Relaxed structures: ScInN2

Biaxial strain was applied to ScInN2 in the (001) plane. Positive strain is tensile. Indices refer to the conventional cell of the ordered crystal (C2/m). On the cubic axes of the simpler crystal in which Sc and In aren't told apart, (001) is of the type {331}. The atoms and the rest of the lattice relaxed, so that the only stress is the imposed one.

ScInN2 (C2/m), +0.75% biaxial strain in the (001) plane, relaxed in LDA (VASP):
{"group": "C2/m", "cell": {"a": 14.095, "b": 3.247, "c": 6.325, "beta": 103.71}, "sites": [["In", "2b", 0, 0.5, 0], ["In", "4i", 0.1663, 0, 0.8258], ["N", "4i", 0.0035, 0, 0.2625], ["N", "4i", 0.1661, 0.5, 0.0829], ["N", "4i", 0.167, 0.5, 0.5666], ["Sc", "2d", 0, 0.5, 0.5], ["Sc", "4i", 0.1664, 0, 0.3318]]}

ScInN2 (C2/m), +1.5% biaxial strain in the (001) plane, relaxed in LDA (VASP):
{"group": "C2/m", "cell": {"a": 14.2, "b": 3.272, "c": 6.299, "beta": 103.83}, "sites": [["In", "2b", 0, 0.5, 0], ["In", "4i", 0.1663, 0, 0.826], ["N", "4i", 0.0038, 0, 0.2626], ["N", "4i", 0.1661, 0.5, 0.0827], ["N", "4i", 0.167, 0.5, 0.5669], ["Sc", "2d", 0, 0.5, 0.5], ["Sc", "4i", 0.1663, 0, 0.3318]]}

ScInN2 (C2/m), +2.25% biaxial strain in the (001) plane, relaxed in LDA (VASP):
{"group": "C2/m", "cell": {"a": 14.304, "b": 3.296, "c": 6.275, "beta": 103.96}, "sites": [["In", "2b", 0, 0.5, 0], ["In", "4i", 0.1664, 0, 0.8262], ["N", "4i", 0.0041, 0, 0.2628], ["N", "4i", 0.166, 0.5, 0.0826], ["N", "4i", 0.167, 0.5, 0.5671], ["Sc", "2d", 0, 0.5, 0.5], ["Sc", "4i", 0.1661, 0, 0.3318]]}

ScInN2 (C2/m), +2.25% biaxial strain in the (001) plane, other dimensions held, relaxed in LDA (VASP):
{"group": "C2/m", "cell": {"a": 14.304, "b": 3.296, "c": 6.36, "beta": 103.9}, "sites": [["In", "2b", 0, 0.5, 0], ["In", "4i", 0.1663, 0, 0.8266], ["N", "4i", 0.0038, 0, 0.2629], ["N", "4i", 0.166, 0.5, 0.0828], ["N", "4i", 0.167, 0.5, 0.5669], ["Sc", "2d", 0, 0.5, 0.5], ["Sc", "4i", 0.1661, 0, 0.3326]]}
